Computed properties of Na3SiTe3 (C2/m)

Na3SiTe3 was built from K3SiTe3 (C2/m) by replacing K by Na.

Method
PBEsol: plane-wave DFT (VASP), gave the structure
HSE06: hybrid DFT (VASP), relaxed for itself
SevenNet-0: machine-learned potential, relaxed for itself
r2SCAN: meta-GGA DFT (VASP), relaxed for itself

Computing times, on virtual CPUs of a shared Intel Xeon server
Method | k-points | One run
PBEsol (VASP) | 3×3×3 | 3 min on 1 CPU
r2SCAN (VASP) | 3×3×3 | 3.7 min on 2 CPUs
HLE17 (VASP) | 3×3×3 | 20 min on 1 CPU
sX-LDA (VASP) | 2×2×2 | 4 min on 8 CPUs
HSE06 (VASP) | 2×2×2 | 3.6 min on 16 CPUs
SevenNet-0 | n/a | under 1 s on 1 CPU
One run is the wall time to compute the 14-atom cell from scratch, at fixed geometry with those k-points, plus any analysis of its bands, orbitals and charges, which differs between methods. Semilocal runs correct the energies, forces and stresses of HSE06 (VASP) for a coarse k-mesh, and a single run's time leaves them out.

Spin-orbit coupling is left out of the properties listed below, though the crystal holds Te. The HSE06 k-mesh is coarse, which can put its gap about 0.05 eV off.

Structure
The crystal is monoclinic (C2/m). Its primitive cell in POSCAR format:
Na3SiTe3
1.0
4.5148 -6.4276 -0.0645
4.5148 6.4276 -0.0645
-3.9293 0 7.3053
Si Na Te
2 6 6
Direct
0.3862 0.3862 0.851
0.6138 0.6138 0.149
0 0.5 0
0.5 0 0
0.8543 0.1457 0.5
0.1457 0.8543 0.5
0.3009 0.3009 0.3265
0.6991 0.6991 0.6735
0.1205 0.1205 0.8794
0.8795 0.8795 0.1206
0.768 0.4464 0.3155
0.232 0.5536 0.6845
0.5536 0.232 0.6845
0.4464 0.768 0.3155

Properties
Property | Method and value
Band gap (eV) | PBEsol gives 1.49, HSE06 gives 2.32, r2SCAN gives 1.94
Formation energy (eV/atom) | PBEsol gives −0.640, HSE06 gives −0.769, SevenNet-0 gives −0.704, r2SCAN gives −0.812
Volume per atom (Å³) | PBEsol gives 30.05, HSE06 gives 31.00, SevenNet-0 gives 31.66, r2SCAN gives 30.92
Harmonic-mean electron mass (m_e) | PBEsol gives 0.383, r2SCAN gives 0.420
Harmonic-mean hole mass (m_e) | PBEsol gives 0.81, r2SCAN gives 0.90
Mean electronic permittivity | PBEsol gives 6.62

In PBEsol the gap is direct; the valence edge is mainly Te p.

Stability
At 0 K, PBEsol finds a vibration that is very soft or unstable.